Relaxed structures: FeCo2Ni

Superlattices of FeCo2Ni and FeCo2Mn were built with (001) interfaces. Each has n planes of Ni and then n of Mn, and n was varied. Each stands free: its atoms and lattice relaxed, so the two kinds of layer share one in-plane lattice. The two pure crystals are given unstrained, in the same structure.

FeCo2Ni (P4/mmm), spin-polarized, relaxed in LDA (CP2K):
{"group": "P4/mmm", "cell": {"a": 3.45, "c": 3.472}, "sites": [["Co", "2e", 0, 0.5, 0.5], ["Fe", "1a", 0, 0, 0], ["Ni", "1c", 0.5, 0.5, 0]]}

FeCo2Mn (P4/mmm), spin-polarized, relaxed in PBEsol (VASP) (doubtful):
{"group": "P4/mmm", "cell": {"a": 3.5, "c": 3.418}, "sites": [["Co", "2e", 0, 0.5, 0.5], ["Fe", "1a", 0, 0, 0], ["Mn", "1c", 0.5, 0.5, 0]]}
